Relaxed structures: Li2SeO4

In Li2SeO4, a fraction x of the Se atoms was replaced by Te. Every composition used one cell of 14 atoms with 2 of these sites, and the atoms and the lattice relaxed.

Li2SeO4 (Cmcm), relaxed in r2SCAN (VASP):
{"group": "Cmcm", "cell": {"a": 5.718, "b": 8.516, "c": 6.216}, "sites": [["Li", "4b", 0, 0.5, 0], ["Li", "4c", 0, 0.1678, 0.75], ["O", "8f", 0, 0.259, 0.035], ["O", "8g", 0.2283, 0.0249, 0.25], ["Se", "4c", 0, 0.1465, 0.25]]}

Li4TeSeO8 (Amm2), relaxed in r2SCAN (VASP):
{"group": "Amm2", "cell": {"a": 6.274, "b": 5.847, "c": 8.703}, "sites": [["Li", "2a", 0, 0, 0.8309], ["Li", "2b", 0.5, 0, 0.164], ["Li", "4c", 0.2508, 0, 0.4986], ["O", "4c", 0.2363, 0, 0.2679], ["O", "4c", 0.2867, 0, 0.7438], ["O", "4d", 0, 0.241, 0.014], ["O", "4e", 0.5, 0.2211, 0.9764], ["Se", "2b", 0.5, 0, 0.8552], ["Te", "2a", 0, 0, 0.1486]]}

Li2TeO4 (Cmcm), relaxed in r2SCAN (VASP):
{"group": "Cmcm", "cell": {"a": 5.9, "b": 8.904, "c": 6.309}, "sites": [["Li", "4b", 0, 0.5, 0], ["Li", "4c", 0, 0.1648, 0.75], ["O", "8f", 0, 0.2663, 0.0152], ["O", "8g", 0.2347, 0.0126, 0.25], ["Te", "4c", 0, 0.1478, 0.25]]}
